Computed properties of Hf2TiPd2Ni2Sb4 (Pm)

The starting structure is a calculated one from the Open Quantum Materials Database.

Method
Structure relaxed by r2SCAN in the program VASP. Also run on that structure: the hybrid HSE06 (VASP). Relaxed separately: PBEsol (VASP) and the machine-learned potential PET-OMat-S.

Computing times, on virtual CPUs of a shared Intel Xeon server
Method | k-points | One run
r2SCAN (VASP) | 5×8×4 | 4.1 min on 8 CPUs
PBEsol (VASP) | 5×8×4 | 4.2 min on 2 CPUs
SCAN (VASP) | 5×8×4 | 13 min on 4 CPUs
r2SCAN-L (VASP) | 5×8×4 | 9.4 min on 4 CPUs
HSE06 (VASP) | 6×8×4 | 99 min on 16 CPUs
PET-OMat-S | n/a | under 1 s on 1 CPU
One run is the wall time to compute the 11-atom cell from scratch, at fixed geometry with those k-points, plus any analysis of its bands, orbitals and charges, which differs between methods. HSE06 (VASP) takes its exact exchange from every second k-point along each axis.

The properties listed below are for a state with no moment on Ni. HSE06 tends to make a metal's bands too wide and its moments too large, so a GGA is often nearer to measurement. The density of states is a broadened average over interpolated bands, and can be 20% or more from the value at the Fermi level itself.

Structure
data_Hf2TiPd2Ni2Sb4
_symmetry_space_group_name_H-M 'Pm'
_symmetry_Int_Tables_number 6
_cell_length_a 6.762
_cell_length_b 4.086
_cell_length_c 7.613
_cell_angle_alpha 90
_cell_angle_beta 90.11
_cell_angle_gamma 90
loop_
_atom_site_label
_atom_site_fract_x
_atom_site_fract_y
_atom_site_fract_z
Ti1 0.4681 0 0.914
Ni1 0.0685 0 0.6491
Ni2 0.8567 0.5 0.7631
Pd1 0.6167 0 0.2803
Pd2 0.2875 0.5 0.1332
Sb1 0.6872 0 0.6178
Sb2 0.2204 0 0.3437
Sb3 0.7025 0.5 0.0701
Sb4 0.2335 0.5 0.7786
Hf1 0.9977 0 0.997
Hf2 0.9231 0.5 0.4125

Properties
Formation energy (eV/atom): r2SCAN gives −0.580, PBEsol gives −0.577, PET-OMat-S gives −0.521
Volume per atom (Å³): r2SCAN gives 19.12, PBEsol gives 18.65, PET-OMat-S gives 19.50
Bulk modulus (GPa): PET-OMat-S gives 102
Density of states within 0.4 eV of E_F (states/eV per atom): r2SCAN gives 0.36, HSE06 gives 0.22, PBEsol gives 0.42

It has no band gap in r2SCAN. It has none in HSE06 either.

Stability
At 0 K, PET-OMat-S finds no imaginary vibration in a supercell of 44 atoms.